Relaxed structures: AlBN2

In AlBN2, a fraction x of the N atoms was replaced by P. Every composition used one cell of 8 atoms with 4 of these sites, and the atoms and the lattice relaxed.

AlBPN (I212121), relaxed in PBEsol (VASP):
{"group": "I2_12_12_1", "cell": {"a": 4.057, "b": 4.714, "c": 9.34}, "sites": [["Al", "4a", 0.1429, 0.5, 0.75], ["B", "4b", 0.25, 0.0797, 0], ["N", "4c", 0, 0.25, 0.906], ["P", "4c", 0, 0.25, 0.3902]]}
